Crystal record: TaSi3Ge4 (Amm2)

This crystal was built from SnSi3Ge4 (Amm2; itself made from SiGe by substitution) by replacing Sn by Ta.

The geometry is from PBE (GPAW, 550 eV cutoff) under symmetry constraints.

Computing times, on virtual CPUs of a shared server
Method | k-points | One run
PBE (GPAW) | 9×5×5 | 3.9 min on 2 CPUs
LAK (VASP) | 9×5×5 | not given
One run is the wall time to compute the 8-atom cell from scratch, at fixed geometry with those k-points, plus any analysis of its bands, orbitals and charges, which differs between methods.

A machine-learned potential finds that this structure, once disturbed, distorts and gains at least 118 meV per atom. The density of states is a broadened average over interpolated bands, and can be 20% or more from the value at the Fermi level itself.

The crystal is orthorhombic (Amm2). Its primitive cell in POSCAR format:
TaSi3Ge4
1.0
3.9359 0 0
0 5.7727 -4.0863
0 5.7727 4.0863
Si Ge Ta
3 4 1
Direct
0 0.4977 0.0015
0.5 0.9999 0.9999
0 0.0015 0.4977
0.5 0.6328 0.1137
0 0.6333 0.6333
0 0.126 0.126
0.5 0.1137 0.6328
0.5 0.4951 0.4951

In PBE it is unstable against its elements.

Formation energy (eV/atom): PBE gives 0.387
Volume per atom (Å³): PBE gives 23.21
Density of states at E_F (states/eV per atom): PBE gives 0.34

It has no band gap in PBE, and the states at the Fermi level are mainly Ta d. The tight-binding model GFN1-xTB disagrees on the density of states at E_F, giving 0.81 states/eV per atom. The machine-learned potential SevenNet-0 has no result, as it relaxes the crystal to another structure.